Relaxed structures: YbOCl

In YbOCl, a fraction x of the Yb atoms was replaced by Lu. Every composition used one cell of 12 atoms with 4 of these sites, and the atoms and the lattice relaxed.

YbOCl (C2/m), relaxed in rev-vdW-DF2 (VASP):
{"group": "C2/m", "cell": {"a": 6.403, "b": 3.697, "c": 9.455, "beta": 103.03}, "sites": [["Cl", "4i", 0.1126, 0.5, 0.8382], ["O", "4i", 0.1967, 0, 0.5904], ["Yb", "4i", 0.1161, 0, 0.3482]]}

YbOCl (started in C2/m), relaxed in r2SCAN+D3(BJ) (VASP):
{"group": "R-3m", "cell": {"a": 3.682, "c": 27.558}, "sites": [["Cl", "6c", 0, 0, 0.3874], ["O", "6c", 0, 0, 0.1968], ["Yb", "6c", 0, 0, 0.1162]]}

Yb3LuO4Cl4 (Pm), relaxed in r2SCAN+D3(BJ) (VASP):
{"group": "Pm", "cell": {"a": 6.385, "b": 3.687, "c": 9.433, "beta": 102.95}, "sites": [["Cl", "1a", 0.3882, 0, 0.1623], ["Cl", "1a", 0.612, 0, 0.8381], ["Cl", "1b", 0.1119, 0.5, 0.8381], ["Cl", "1b", 0.8883, 0.5, 0.1623], ["Lu", "1a", 0.8836, 0, 0.6528], ["O", "1a", 0.198, 0, 0.5901], ["O", "1a", 0.8035, 0, 0.4091], ["O", "1b", 0.3032, 0.5, 0.4094], ["O", "1b", 0.6948, 0.5, 0.5898], ["Yb", "1a", 0.1166, 0, 0.3485], ["Yb", "1b", 0.3833, 0.5, 0.6511], ["Yb", "1b", 0.6165, 0.5, 0.3484]]}

YbLuO2Cl2 (P2/m), relaxed in r2SCAN+D3(BJ) (VASP):
{"group": "P2/m", "cell": {"a": 6.392, "b": 3.691, "c": 9.433, "beta": 102.91}, "sites": [["Cl", "2m", 0.3886, 0, 0.1619], ["Cl", "2n", 0.1114, 0.5, 0.8382], ["Lu", "2m", 0.1166, 0, 0.347], ["O", "2m", 0.1979, 0, 0.5908], ["O", "2n", 0.305, 0.5, 0.4097], ["Yb", "2n", 0.3831, 0.5, 0.6512]]}

YbLu3O4Cl4 (Pm), relaxed in r2SCAN+D3(BJ) (VASP):
{"group": "Pm", "cell": {"a": 6.399, "b": 3.695, "c": 9.448, "beta": 102.86}, "sites": [["Cl", "1a", 0.3891, 0, 0.1623], ["Cl", "1a", 0.6111, 0, 0.8382], ["Cl", "1b", 0.1111, 0.5, 0.8381], ["Cl", "1b", 0.8891, 0.5, 0.1623], ["Lu", "1a", 0.8831, 0, 0.6525], ["Lu", "1b", 0.3831, 0.5, 0.6523], ["Lu", "1b", 0.6168, 0.5, 0.3469], ["O", "1a", 0.1963, 0, 0.59], ["O", "1a", 0.8052, 0, 0.4092], ["O", "1b", 0.302, 0.5, 0.409], ["O", "1b", 0.696, 0.5, 0.5902], ["Yb", "1a", 0.1171, 0, 0.3489]]}

LuOCl (C2/m), relaxed in rev-vdW-DF2 (VASP):
{"group": "C2/m", "cell": {"a": 6.416, "b": 3.704, "c": 9.476, "beta": 103.09}, "sites": [["Cl", "4i", 0.1132, 0.5, 0.8387], ["Lu", "4i", 0.1156, 0, 0.3474], ["O", "4i", 0.197, 0, 0.5907]]}
